Relaxed structures: PrAuGe

In PrAuGe, every Ge atom was replaced by Si, Sn or Pb. Each began in the structure of PrAuGe, and the atoms and the lattice relaxed within its symmetry.

PrAuGe (P63mc), spin-polarized, relaxed in PBEsol (VASP):
{"group": "P6_3mc", "cell": {"a": 4.445, "c": 7.614}, "sites": [["Au", "2b", "1/3", "2/3", 0.2271], ["Ge", "2b", "1/3", "2/3", 0.784], ["Pr", "2a", 0, 0, 0.001]]}

PrAuGe (P63mc), spin-polarized, relaxed in optPBE-vdW (VASP):
{"group": "P6_3mc", "cell": {"a": 4.531, "c": 7.875}, "sites": [["Au", "2b", "1/3", "2/3", 0.2298], ["Ge", "2b", "1/3", "2/3", 0.782], ["Pr", "2a", 0, 0, 0.0004]]}

PrAuSi (P63mc), spin-polarized, relaxed in optPBE-vdW (VASP):
{"group": "P6_3mc", "cell": {"a": 4.397, "c": 8.151}, "sites": [["Au", "2b", "1/3", "2/3", 0.2626], ["Pr", "2a", 0, 0, 0.0057], ["Si", "2b", "1/3", "2/3", 0.7439]]}

PrAuSn (P63mc), spin-polarized, relaxed in PBEsol (VASP):
{"group": "P6_3mc", "cell": {"a": 4.713, "c": 7.513}, "sites": [["Au", "2b", "1/3", "2/3", 0.2055], ["Pr", "2a", 0, 0, 0.0143], ["Sn", "2b", "1/3", "2/3", 0.7923]]}

PrAuSn (P63mc), spin-polarized, relaxed in optPBE-vdW (VASP):
{"group": "P6_3mc", "cell": {"a": 4.801, "c": 7.796}, "sites": [["Au", "2b", "1/3", "2/3", 0.2084], ["Pr", "2a", 0, 0, 0.0124], ["Sn", "2b", "1/3", "2/3", 0.7913]]}

PrAuSn (P63mc), spin-polarized, relaxed in r2SCAN (our DFT code):
{"group": "P6_3mc", "cell": {"a": 4.742, "c": 7.965}, "sites": [["Au", "2b", "1/3", "2/3", 0.2119], ["Pr", "2a", 0, 0, 0.0131], ["Sn", "2b", "1/3", "2/3", 0.7871]]}

PrAuPb (P63mc), spin-polarized, relaxed in optPBE-vdW (VASP):
{"group": "P6_3mc", "cell": {"a": 4.902, "c": 7.863}, "sites": [["Au", "2b", "1/3", "2/3", 0.2004], ["Pb", "2b", "1/3", "2/3", 0.7956], ["Pr", "2a", 0, 0, 0.0161]]}

PrAuSn (P63mc), held on the lattice of PrAuGe, spin-polarized, relaxed in PBEsol (VASP) (doubtful: a control may not isolate what it is meant to, or may not be quite as described):
{"group": "P6_3mc", "cell": {"a": 4.432, "c": 7.689}, "sites": [["Au", "2b", "1/3", "2/3", 0.2077], ["Pr", "2a", 0, 0, 0.0118], ["Sn", "2b", "1/3", "2/3", 0.7926]]}

PrAuSn (P63mc), held on the lattice of PrAuGe, spin-polarized, relaxed in optPBE-vdW (VASP):
{"group": "P6_3mc", "cell": {"a": 4.532, "c": 7.875}, "sites": [["Au", "2b", "1/3", "2/3", 0.2108], ["Pr", "2a", 0, 0, 0.0102], ["Sn", "2b", "1/3", "2/3", 0.7911]]}

PrAuSn (P63mc), held on the lattice of PrAuGe, spin-polarized, relaxed in r2SCAN (our DFT code):
{"group": "P6_3mc", "cell": {"a": 4.457, "c": 8.03}, "sites": [["Au", "2b", "1/3", "2/3", 0.2118], ["Pr", "2a", 0, 0, 0.0105], ["Sn", "2b", "1/3", "2/3", 0.7898]]}
